Relaxed structures: IrCoGeSi

Films of IrCoGeSi were cut with (001) or (100) faces. Each has the bulk's composition, and bare surfaces. Indices refer to the conventional cell of the ordered crystal (P21). The in-plane lattice was held at the bulk's, and all atoms relaxed.

The (001) surface of IrCoGeSi (P21), 9.6 Å film, relaxed in PBE:
16
Lattice="4.6457 0 0 0 4.7049 0 0 0 21.7262" pbc="T T F"
Ge 1.688 0.91 6.435
Co 4.037 1.559 6.884
Si 0.689 3.089 7.892
Ir 2.938 3.895 7.918
Si 2.999 1.516 8.888
Ir 0.614 0.585 9.07
Co 1.684 2.887 10.24
Ge 3.934 3.692 10.396
Ge 1.611 0.804 11.331
Co 4.007 1.609 11.486
Ir 2.936 3.911 12.657
Si 0.676 2.981 12.838
Ir 0.615 0.601 13.808
Si 3.012 1.407 13.834
Co 1.714 2.937 14.843
Ge 4.011 3.586 15.291
